Relaxed structures: As2Te3

Biaxial strain was applied to As2Te3 in the (0001) plane. Positive strain is tensile. The atoms and the rest of the lattice relaxed, so that the only stress is the imposed one.

As2Te3 (R-3m), relaxed in HSE06+D3 (VASP):
{"group": "R-3m", "cell": {"a": 4.023, "c": 29.336}, "sites": [["As", "6c", 0, 0, 0.3957], ["Te", "3a", 0, 0, 0], ["Te", "6c", 0, 0, 0.2175]]}

As2Te3 (R-3m), relaxed in rev-vdW-DF2 (Quantum ESPRESSO):
{"group": "R-3m", "cell": {"a": 4.105, "c": 28.925}, "sites": [["As", "6c", 0, 0, 0.3972], ["Te", "3a", 0, 0, 0], ["Te", "6c", 0, 0, 0.2138]]}

As2Te3 (R-3m), relaxed in r2SCAN+D4 (VASP):
{"group": "R-3m", "cell": {"a": 4.049, "c": 29.883}, "sites": [["As", "6c", 0, 0, 0.3949], ["Te", "3a", 0, 0, 0], ["Te", "6c", 0, 0, 0.2185]]}

As2Te3 (R-3m), relaxed in vdW-DF-C09 (SIESTA):
{"group": "R-3m", "cell": {"a": 4.116, "c": 28.716}, "sites": [["As", "6c", 0, 0, 0.3977], ["Te", "3a", 0, 0, 0], ["Te", "6c", 0, 0, 0.2126]]}

As2Te3 (R-3m), +0.75% biaxial strain in the (0001) plane, relaxed in HSE06+D3 (VASP):
{"group": "R-3m", "cell": {"a": 4.053, "c": 29.056}, "sites": [["As", "6c", 0, 0, 0.3959], ["Te", "3a", 0, 0, 0], ["Te", "6c", 0, 0, 0.2171]]}

As2Te3 (R-3m), +0.75% biaxial strain in the (0001) plane, relaxed in rev-vdW-DF2 (Quantum ESPRESSO):
{"group": "R-3m", "cell": {"a": 4.135, "c": 28.66}, "sites": [["As", "6c", 0, 0, 0.3974], ["Te", "3a", 0, 0, 0], ["Te", "6c", 0, 0, 0.2135]]}

As2Te3 (R-3m), +0.75% biaxial strain in the (0001) plane, relaxed in r2SCAN+D3(BJ) (VASP):
{"group": "R-3m", "cell": {"a": 4.075, "c": 29.368}, "sites": [["As", "6c", 0, 0, 0.3955], ["Te", "3a", 0, 0, 0], ["Te", "6c", 0, 0, 0.2173]]}

As2Te3 (R-3m), +0.75% biaxial strain in the (0001) plane, relaxed in r2SCAN+D4 (VASP):
{"group": "R-3m", "cell": {"a": 4.08, "c": 29.594}, "sites": [["As", "6c", 0, 0, 0.3951], ["Te", "3a", 0, 0, 0], ["Te", "6c", 0, 0, 0.2181]]}

As2Te3 (R-3m), +0.75% biaxial strain in the (0001) plane, relaxed in vdW-DF-C09 (SIESTA):
{"group": "R-3m", "cell": {"a": 4.147, "c": 28.509}, "sites": [["As", "6c", 0, 0, 0.3978], ["Te", "3a", 0, 0, 0], ["Te", "6c", 0, 0, 0.2125]]}

As2Te3 (R-3m), +1.5% biaxial strain in the (0001) plane, relaxed in HSE06+D3 (VASP):
{"group": "R-3m", "cell": {"a": 4.084, "c": 28.783}, "sites": [["As", "6c", 0, 0, 0.3961], ["Te", "3a", 0, 0, 0], ["Te", "6c", 0, 0, 0.2167]]}

As2Te3 (R-3m), +1.5% biaxial strain in the (0001) plane, relaxed in rev-vdW-DF2 (Quantum ESPRESSO):
{"group": "R-3m", "cell": {"a": 4.166, "c": 28.392}, "sites": [["As", "6c", 0, 0, 0.3977], ["Te", "3a", 0, 0, 0], ["Te", "6c", 0, 0, 0.2131]]}

As2Te3 (R-3m), +1.5% biaxial strain in the (0001) plane, relaxed in r2SCAN+D3(BJ) (VASP):
{"group": "R-3m", "cell": {"a": 4.105, "c": 29.078}, "sites": [["As", "6c", 0, 0, 0.3958], ["Te", "3a", 0, 0, 0], ["Te", "6c", 0, 0, 0.2169]]}

As2Te3 (R-3m), +1.5% biaxial strain in the (0001) plane, relaxed in r2SCAN+D4 (VASP):
{"group": "R-3m", "cell": {"a": 4.11, "c": 29.3}, "sites": [["As", "6c", 0, 0, 0.3954], ["Te", "3a", 0, 0, 0], ["Te", "6c", 0, 0, 0.2177]]}

As2Te3 (R-3m), +1.5% biaxial strain in the (0001) plane, relaxed in vdW-DF-C09 (SIESTA):
{"group": "R-3m", "cell": {"a": 4.177, "c": 28.283}, "sites": [["As", "6c", 0, 0, 0.398], ["Te", "3a", 0, 0, 0], ["Te", "6c", 0, 0, 0.2124]]}

As2Te3 (R-3m), +2.25% biaxial strain in the (0001) plane, relaxed in HSE06+D3 (VASP):
{"group": "R-3m", "cell": {"a": 4.114, "c": 28.513}, "sites": [["As", "6c", 0, 0, 0.3964], ["Te", "3a", 0, 0, 0], ["Te", "6c", 0, 0, 0.2164]]}

As2Te3 (R-3m), +2.25% biaxial strain in the (0001) plane, relaxed in rev-vdW-DF2 (Quantum ESPRESSO):
{"group": "R-3m", "cell": {"a": 4.197, "c": 28.138}, "sites": [["As", "6c", 0, 0, 0.3979], ["Te", "3a", 0, 0, 0], ["Te", "6c", 0, 0, 0.2129]]}

As2Te3 (R-3m), +2.25% biaxial strain in the (0001) plane, relaxed in r2SCAN+D3(BJ) (VASP):
{"group": "R-3m", "cell": {"a": 4.135, "c": 28.779}, "sites": [["As", "6c", 0, 0, 0.3961], ["Te", "3a", 0, 0, 0], ["Te", "6c", 0, 0, 0.2164]]}

As2Te3 (R-3m), +2.25% biaxial strain in the (0001) plane, relaxed in r2SCAN+D4 (VASP):
{"group": "R-3m", "cell": {"a": 4.141, "c": 28.994}, "sites": [["As", "6c", 0, 0, 0.3957], ["Te", "3a", 0, 0, 0], ["Te", "6c", 0, 0, 0.2172]]}

As2Te3 (R-3m), +2.25% biaxial strain in the (0001) plane, relaxed in vdW-DF-C09 (SIESTA):
{"group": "R-3m", "cell": {"a": 4.208, "c": 28.024}, "sites": [["As", "6c", 0, 0, 0.3982], ["Te", "3a", 0, 0, 0], ["Te", "6c", 0, 0, 0.2122]]}

As2Te3 (R-3m), +2.25% biaxial strain in the (0001) plane, other dimensions held, relaxed in HSE06+D3 (VASP):
{"group": "R-3m", "cell": {"a": 4.114, "c": 29.332}, "sites": [["As", "6c", 0, 0, 0.3951], ["Te", "3a", 0, 0, 0], ["Te", "6c", 0, 0, 0.2191]]}

As2Te3 (R-3m), +2.25% biaxial strain in the (0001) plane, other dimensions held, relaxed in rev-vdW-DF2 (Quantum ESPRESSO):
{"group": "R-3m", "cell": {"a": 4.197, "c": 28.928}, "sites": [["As", "6c", 0, 0, 0.3969], ["Te", "3a", 0, 0, 0], ["Te", "6c", 0, 0, 0.2151]]}

As2Te3 (R-3m), +2.25% biaxial strain in the (0001) plane, other dimensions held, relaxed in r2SCAN+D3(BJ) (VASP):
{"group": "R-3m", "cell": {"a": 4.135, "c": 29.646}, "sites": [["As", "6c", 0, 0, 0.3948], ["Te", "3a", 0, 0, 0], ["Te", "6c", 0, 0, 0.2191]]}

As2Te3 (R-3m), +2.25% biaxial strain in the (0001) plane, other dimensions held, relaxed in r2SCAN+D4 (VASP):
{"group": "R-3m", "cell": {"a": 4.141, "c": 29.875}, "sites": [["As", "6c", 0, 0, 0.3944], ["Te", "3a", 0, 0, 0], ["Te", "6c", 0, 0, 0.2199]]}

As2Te3 (R-3m), +2.25% biaxial strain in the (0001) plane, other dimensions held, relaxed in vdW-DF-C09 (SIESTA):
{"group": "R-3m", "cell": {"a": 4.208, "c": 28.744}, "sites": [["As", "6c", 0, 0, 0.3974], ["Te", "3a", 0, 0, 0], ["Te", "6c", 0, 0, 0.2139]]}
